Relaxed structures: WO3

A uniaxial stress strained WO3 along [111]. Positive strain is tensile. The atoms and the rest of the lattice relaxed, so that the only stress is the imposed one.

WO3 (Pm-3m), -3% uniaxial strain along [111], relaxed in PBE (ABINIT):
{"group": "R-3m", "cell": {"a": 5.466, "c": 6.422}, "sites": [["O", "9d", 0, 0.5, 0.5], ["W", "3a", 0, 0, 0]]}

WO3 (Pm-3m), -1.5% uniaxial strain along [111], relaxed in PBE (ABINIT):
{"group": "R-3m", "cell": {"a": 5.436, "c": 6.522}, "sites": [["O", "9d", 0, 0.5, 0.5], ["W", "3a", 0, 0, 0]]}

WO3 (Pm-3m), +1.5% uniaxial strain along [111], relaxed in PBE (ABINIT):
{"group": "R-3m", "cell": {"a": 5.377, "c": 6.72}, "sites": [["O", "9d", 0, 0.5, 0.5], ["W", "3a", 0, 0, 0]]}

WO3 (Pm-3m), +3% uniaxial strain along [111], relaxed in PBE (ABINIT):
{"group": "R-3m", "cell": {"a": 5.348, "c": 6.82}, "sites": [["O", "9d", 0, 0.5, 0.5], ["W", "3a", 0, 0, 0]]}

WO3 (Pm-3m), +3% uniaxial strain along [111], other dimensions held, relaxed in PBE (ABINIT):
{"group": "R-3m", "cell": {"a": 5.406, "c": 6.82}, "sites": [["O", "9d", 0, 0.5, 0.5], ["W", "3a", 0, 0, 0]]}
